TaWMoN3 (R3)

This crystal was modelled from TaWMoP3 (R3; itself made from MoP by substitution) by replacing P by N.

We optimised the atoms and lattice with plane-wave PBEsol in VASP, keeping the symmetry. For comparison we relaxed it with the machine-learned potential SevenNet-0.

Computing times, on virtual CPUs of a shared server
Method | k-points | One run
PBEsol (VASP) | 9×9×9 | 75 s on 1 CPU
r2SCAN (VASP) | 9×9×9 | 1.9 min on 2 CPUs
SevenNet-0 | n/a | under 1 s on 1 CPU
One run is the wall time to compute the 6-atom cell from scratch, at fixed geometry with those k-points, plus any analysis of its bands, orbitals and charges, which differs between methods.

The plasma energy is the unscreened one, from the bands' slopes on the Fermi surface, which was sampled on a fine grid of its own, and not on the k-mesh. It is not the plasmon's energy, which is shifted by transitions between bands. Among metals that have been measured, Drude fits to optical data mostly come within 10% of such values for simple and noble metals. They are up to about 40% lower for transition metals and their compounds, and lower still for strongly correlated ones. The mean over directions is a root mean square. Spin-orbit coupling can matter with Ta and W: in tests on metals with 5d elements, it lowered the plasma energy by 5% typically and 17% at most. The product ρλ of resistivity and mean free path follows from the Fermi surface alone, which was sampled on a fine grid of its own, and not on the k-mesh. It assumes one mean free path λ for all electrons, and gives neither ρ nor λ by itself. The smaller it is, the less resistivity a thin film's or wire's surfaces add. As a guide to real films it is rough: among metals that have been measured, fits to resistivity against thickness match it for some, and are larger for most, at times tenfold. The mean over directions is a harmonic one. Spin-orbit coupling can matter with Ta and W: in tests on W and Pt, it raised ρλ by 10 to 25%.

data_TaWMoN3
_symmetry_space_group_name_H-M 'R3'
_symmetry_Int_Tables_number 146
_cell_length_a 4.987
_cell_length_b 4.987
_cell_length_c 8.544
_cell_angle_alpha 90
_cell_angle_beta 90
_cell_angle_gamma 120
loop_
_atom_site_label
_atom_site_fract_x
_atom_site_fract_y
_atom_site_fract_z
N1 0.3327 0.3362 0.1666
Mo1 0 0 0.9999
Ta1 0 0 0.6676
W1 0 0 0.3328

Formation energy (eV/atom): PBEsol gives −0.741, SevenNet-0 gives −0.518
Volume per atom (Å³): PBEsol gives 10.22, SevenNet-0 gives 10.68
Drude plasma energy (mean over directions), in eV: PBEsol gives 6.25
Resistivity times mean free path, ρλ (mean over directions), in 10⁻¹⁶ Ω m²: PBEsol gives 7.3

It has no band gap in PBEsol, and the states at the Fermi level are mainly Mo d and W d.

At 0 K, SevenNet-0 finds no imaginary vibration in a supercell of 48 atoms.